Relaxed structures: CoFe2O4

In CoFe2O4, every Fe atom was replaced by Cr or Ni. Each began in the structure of CoFe2O4, and the atoms and the lattice relaxed within its symmetry.

CoCr2O4 (Fd-3m), spin-polarized, not the ground state, relaxed in r2SCAN (VASP):
{"group": "Fd-3m", "origin": 2, "cell": {"a": 8.356}, "sites": [["Co", "8a", 0.125, 0.125, 0.125], ["Cr", "16d", 0, 0, 0.5], ["O", "32e", 0.0112, 0.0112, 0.7388]]}

CoNi2O4 (Fd-3m), held on the lattice of CoFe2O4, spin-polarized, relaxed in r2SCAN (VASP):
{"group": "Fd-3m", "origin": 2, "cell": {"a": 8.442}, "sites": [["Co", "8a", 0.125, 0.125, 0.125], ["Ni", "16d", 0, 0, 0.5], ["O", "32e", 0.0116, 0.0116, 0.7384]]}

CoNi2O4 (Fd-3m), held on the lattice of CoFe2O4, spin-polarized, relaxed in PBEsol (VASP) (doubtful):
{"group": "Fd-3m", "origin": 2, "cell": {"a": 8.017}, "sites": [["Co", "8a", 0.125, 0.125, 0.125], ["Ni", "16d", 0, 0, 0.5], ["O", "32e", 0.008, 0.008, 0.742]]}
